Crystal record: YBiSc2O6 (P-6m2)

This crystal was built from YScO3 (P63/mmc) by making a 2 + 2 superlattice of Y and Bi (0001) planes (on the ordered crystal's own axes).

VASP relaxed the cell in PBE, with PBE PAW potentials (O, Sc_sv, Y_sv, Bi_d), a 520 eV cutoff, Gaussian smearing of 0.02 eV. A copy was also relaxed with the machine-learned potential MACE-MPA-0.

Computing times, on virtual CPUs of a shared server
Method | k-points | One run
PBE (VASP) | 7×7×1 | 4.9 min on 1 CPU
MACE-MPA-0 | n/a | under 1 s on 1 CPU
One run is the wall time to compute the 20-atom cell from scratch, at fixed geometry with those k-points, plus any analysis of its bands, orbitals and charges, which differs between methods.

A machine-learned potential finds that this structure, once disturbed, distorts and gains at least 6 meV per atom. Spin-orbit coupling is left out of the properties listed below, though the crystal holds Bi.

Method | Band gap (eV) | Formation energy (eV/atom) | Volume per atom (Å³) | Bulk modulus (GPa)
PBE | 1.30 | −2.927 | 14.37 | n/a
MACE-MPA-0 | n/a | −3.074 | 14.37 | 134

In PBE the gap is indirect; the valence edge is mainly O p; the conduction edge is mainly Bi p.

At 0 K, MACE-MPA-0 finds it unstable, with imaginary vibration in a supercell of 80 atoms (down to 104i cm⁻¹).

{"space_group": "P-6m2 (No. 187)", "abc_angstrom": [3.613, 3.613, 25.413], "angles": [90, 90, 120], "sites": [["O", "2h", 0.3333, 0.6667, 0.0825], ["O", "2h", 0.3333, 0.6667, 0.4186], ["O", "1a", 0, 0, 0], ["O", "1b", 0, 0, 0.5], ["O", "2g", 0, 0, 0.2604], ["O", "2i", 0.6667, 0.3333, 0.1762], ["O", "2i", 0.6667, 0.3333, 0.34], ["Sc", "1c", 0.3333, 0.6667, 0], ["Sc", "1d", 0.3333, 0.6667, 0.5], ["Sc", "2i", 0.6667, 0.3333, 0.2593], ["Bi", "2g", 0, 0, 0.1292], ["Y", "2g", 0, 0, 0.3791]]}